Relaxed structures: LiInGe

In LiInGe, every Li atom was replaced by Cu or Au. Each began in the structure of LiInGe, and the atoms and the lattice relaxed within its symmetry.

LiInGe (F-43m), relaxed in r2SCAN (VASP):
{"group": "F-43m", "cell": {"a": 6.312}, "sites": [["Ge", "4c", 0.25, 0.25, 0.25], ["In", "4b", 0, 0, 0.5], ["Li", "4a", 0, 0, 0]]}

LiInGe (F-43m), relaxed in LDA (GPAW):
{"group": "F-43m", "cell": {"a": 6.208}, "sites": [["Ge", "4c", 0.25, 0.25, 0.25], ["In", "4b", 0, 0, 0.5], ["Li", "4a", 0, 0, 0]]}

LiInGe (F-43m), relaxed in optB88-vdW (CP2K):
{"group": "F-43m", "cell": {"a": 6.461}, "sites": [["Ge", "4c", 0.25, 0.25, 0.25], ["In", "4b", 0, 0, 0.5], ["Li", "4a", 0, 0, 0]]}

CuInGe (F-43m), unstable to distortion according to a learned potential, relaxed in PBEsol (VASP):
{"group": "F-43m", "cell": {"a": 6.168}, "sites": [["Cu", "4a", 0, 0, 0], ["Ge", "4c", 0.25, 0.25, 0.25], ["In", "4b", 0, 0, 0.5]]}

CuInGe (F-43m), unstable to distortion according to a learned potential, relaxed in LDA (GPAW):
{"group": "F-43m", "cell": {"a": 6.087}, "sites": [["Cu", "4a", 0, 0, 0], ["Ge", "4c", 0.25, 0.25, 0.25], ["In", "4b", 0, 0, 0.5]]}

CuInGe (F-43m), unstable to distortion according to a learned potential, relaxed in optB88-vdW (CP2K):
{"group": "F-43m", "cell": {"a": 6.354}, "sites": [["Cu", "4a", 0, 0, 0], ["Ge", "4c", 0.25, 0.25, 0.25], ["In", "4b", 0, 0, 0.5]]}

AuInGe (F-43m), unstable to distortion according to a learned potential, relaxed in PBEsol (VASP):
{"group": "F-43m", "cell": {"a": 6.394}, "sites": [["Au", "4a", 0, 0, 0], ["Ge", "4c", 0.25, 0.25, 0.25], ["In", "4b", 0, 0, 0.5]]}

AuInGe (F-43m), unstable to distortion according to a learned potential, relaxed in LDA (GPAW):
{"group": "F-43m", "cell": {"a": 6.327}, "sites": [["Au", "4a", 0, 0, 0], ["Ge", "4c", 0.25, 0.25, 0.25], ["In", "4b", 0, 0, 0.5]]}

AuInGe (F-43m), unstable to distortion according to a learned potential, relaxed in optB88-vdW (CP2K):
{"group": "F-43m", "cell": {"a": 6.58}, "sites": [["Au", "4a", 0, 0, 0], ["Ge", "4c", 0.25, 0.25, 0.25], ["In", "4b", 0, 0, 0.5]]}

CuInGe (F-43m), held on the lattice of LiInGe, relaxed in r2SCAN (VASP):
{"group": "F-43m", "cell": {"a": 6.312}, "sites": [["Cu", "4a", 0, 0, 0], ["Ge", "4c", 0.25, 0.25, 0.25], ["In", "4b", 0, 0, 0.5]]}

CuInGe (F-43m), held on the lattice of LiInGe, relaxed in PBEsol (VASP):
{"group": "F-43m", "cell": {"a": 6.289}, "sites": [["Cu", "4a", 0, 0, 0], ["Ge", "4c", 0.25, 0.25, 0.25], ["In", "4b", 0, 0, 0.5]]}

CuInGe (F-43m), held on the lattice of LiInGe, relaxed in LDA (GPAW):
{"group": "F-43m", "cell": {"a": 6.208}, "sites": [["Cu", "4a", 0, 0, 0], ["Ge", "4c", 0.25, 0.25, 0.25], ["In", "4b", 0, 0, 0.5]]}

CuInGe (F-43m), held on the lattice of LiInGe, relaxed in optB88-vdW (CP2K):
{"group": "F-43m", "cell": {"a": 6.461}, "sites": [["Cu", "4a", 0, 0, 0], ["Ge", "4c", 0.25, 0.25, 0.25], ["In", "4b", 0, 0, 0.5]]}
